Relaxed structures: Mn2Fe3Co2Ni3

One point defect at a time was put into Mn2Fe3Co2Ni3: Mn vacancy (next to 2 Co, 1 Fe, 3 Mn and 6 Ni); Co vacancy (next to 2 Co, 4 Fe, 4 Mn and 2 Ni). The perfect cell has 30 atoms. Its lattice was held, and the atoms relaxed.

Mn2Fe3Co2Ni3 (Pm), spin-polarized, relaxed in PBEsol:
{"group": "Pm", "cell": {"a": 6.025, "b": 2.447, "c": 7.394, "beta": 105.96}, "sites": [["Co", "1b", 0.1011, 0.5, 0.3071], ["Co", "1b", 0.2978, 0.5, 0.8936], ["Fe", "1a", 0.0046, 0, 0.0039], ["Fe", "1a", 0.3957, 0, 0.1961], ["Fe", "1a", 0.5955, 0, 0.8004], ["Mn", "1a", 0.1954, 0, 0.598], ["Mn", "1a", 0.8102, 0, 0.4009], ["Ni", "1b", 0.5001, 0.5, 0.4992], ["Ni", "1b", 0.7004, 0.5, 0.1019], ["Ni", "1b", 0.8992, 0.5, 0.6989]]}

A neutral Mn vacancy (next to 2 Co, 1 Fe, 3 Mn and 6 Ni) in Mn2Fe3Co2Ni3 (Pm), 30-atom cell, spin-polarized, relaxed in PBEsol (doubtful):
29
Lattice="6.0254 0 -0.028 0 7.3422 0 -1.9999 0 7.1188" pbc="T T T"
Co 4.03 1.225 0.699
Co 4.024 3.671 0.748
Co 4.03 6.117 0.699
Fe 2.015 0 1.403
Fe 2.032 2.44 1.395
Fe 2.032 4.902 1.395
Ni 0.026 1.218 2.109
Ni 0.026 6.124 2.109
Ni -0.007 3.671 2.154
Mn 4.021 2.383 2.845
Mn 4.021 4.96 2.845
Mn 4.121 0 2.899
Ni 2.003 1.212 3.539
Ni 2.003 6.13 3.539
Ni 2.002 3.671 3.555
Mn -0.046 2.322 4.257
Mn -0.046 5.021 4.257
Co 4.036 3.671 4.901
Co 3.992 1.204 4.972
Co 3.992 6.138 4.972
Fe 1.966 0 5.655
Fe 2.057 2.45 5.717
Fe 2.057 4.892 5.717
Ni 0.002 1.211 6.388
Ni 0.03 3.671 6.372
Ni 0.002 6.131 6.388
Fe 4.01 0 7.073
Fe 4.02 2.456 7.067
Fe 4.02 4.886 7.067

A neutral Co vacancy (next to 2 Co, 4 Fe, 4 Mn and 2 Ni) in Mn2Fe3Co2Ni3 (Pm), 30-atom cell, spin-polarized, relaxed in PBEsol (doubtful):
29
Lattice="6.0254 0 -0.028 0 7.3422 0 -1.9999 0 7.1188" pbc="T T T"
Co 4.025 1.224 0.684
Co 4.025 3.676 0.715
Co 4.025 6.114 0.715
Fe 2.02 0.014 1.384
Fe 2.02 2.433 1.384
Fe 2.05 4.895 1.407
Ni 0.03 3.668 2.106
Ni 0.03 6.121 2.106
Ni 0.011 1.224 2.155
Mn 4.041 4.895 2.846
Mn 4.04 2.486 2.858
Mn 4.04 7.304 2.858
Ni 2.016 1.224 3.564
Ni 2.002 3.663 3.559
Ni 2.002 6.126 3.559
Mn -0.064 2.495 4.263
Mn -0.047 4.895 4.254
Mn -0.064 7.294 4.263
Co 3.994 3.663 4.979
Co 3.994 6.127 4.979
Fe 2.046 2.451 5.678
Fe 2.046 7.338 5.678
Fe 2.026 4.895 5.752
Ni -0.003 1.224 6.357
Ni 0.008 3.655 6.393
Ni 0.008 6.134 6.393
Fe 4.024 0.016 7.066
Fe 4.024 2.431 7.066
Fe 4.016 4.895 7.07
